Eu3AlSb3 (Cmce)

The starting structure is that of Ba3AlSb3 (Cmce), with Ba replaced by Eu.

VASP relaxed the atoms and the lattice in PBE+U, with PBE PAW potentials (Al, Sb, Eu), a 520 eV cutoff, Gaussian smearing of 0.1 eV, U = 6 eV on Eu f and 4×4×2 k-points along the computed cell's own vectors. The spins are collinear and spin–orbit coupling is left out, so no moment has an orbital part. An atom's moment is the part within a sphere round it, so the atoms' moments needn't add up to the cell's. In a test, a search of spin orders like the one below ended with antiparallel spins for three in four known antiferromagnets, and with parallel ones for seven in eight ferromagnets.

Computing times, on virtual CPUs of a shared server
Method | k-points | Work | Runs | Total CPU time
PBE+U (VASP) | 4×4×2 | 1 cell of 28 atoms, relaxed | 5 | 86 h
A total includes any relaxation, mostly from another method's geometry, and further runs for band edges, spin states, other properties or references, whose cells and meshes can differ.

The PBE+U formation energy is against the pure elements, each relaxed by the same method, and has no fitted corrections. In a test on known compounds, such values lay typically 0.05 eV per atom from measured enthalpies, and over 0.18 in one case of ten. It doesn't show whether the crystal is stable against other compounds.

Property | Method and value
Net spin moment of the 28-atom cell | PBE+U gives 84.00 μB
Formation energy | PBE+U gives −0.869 eV/atom
Volume | PBE+U gives 33.92 Å³ per atom

In PBE+U the state given has parallel spins, and no gap or one of under 0.1 eV. Its spins started with sizes of 7 μB on Eu. The crystal was first relaxed from a start with parallel spins, and two other patterns of signs were then tried at that geometry. The first state is the one given. The nearest other had antiparallel spins that cancel, and lay within 1 meV per atom of Eu of it, above or below. So small a difference leaves the true order open. The relaxation kept the symmetry of the atoms and their starting spins. Any distortions of under 0.02 Å were then averaged out.

The crystal is orthorhombic, Cmce (No. 64), with a = 20.391 Å, b = 6.890 Å, c = 13.521 Å. These and the sites are of the conventional cell, and the computed one has 28 atoms.

Element | Site | Position | Spin moment in PBE+U (μB)
Al | 8d | 0.0864, 0, 0 | 0.00
Sb | 16g | 0.1614, 0.2149, 0.1235 | −0.05
Sb | 8f | 0, 0.2845, 0.3909 | −0.04
Eu | 16g | 0.3247, 0.2000, 0.1291 | 6.74
Eu | 8f | 0, 0.3076, 0.1449 | 6.74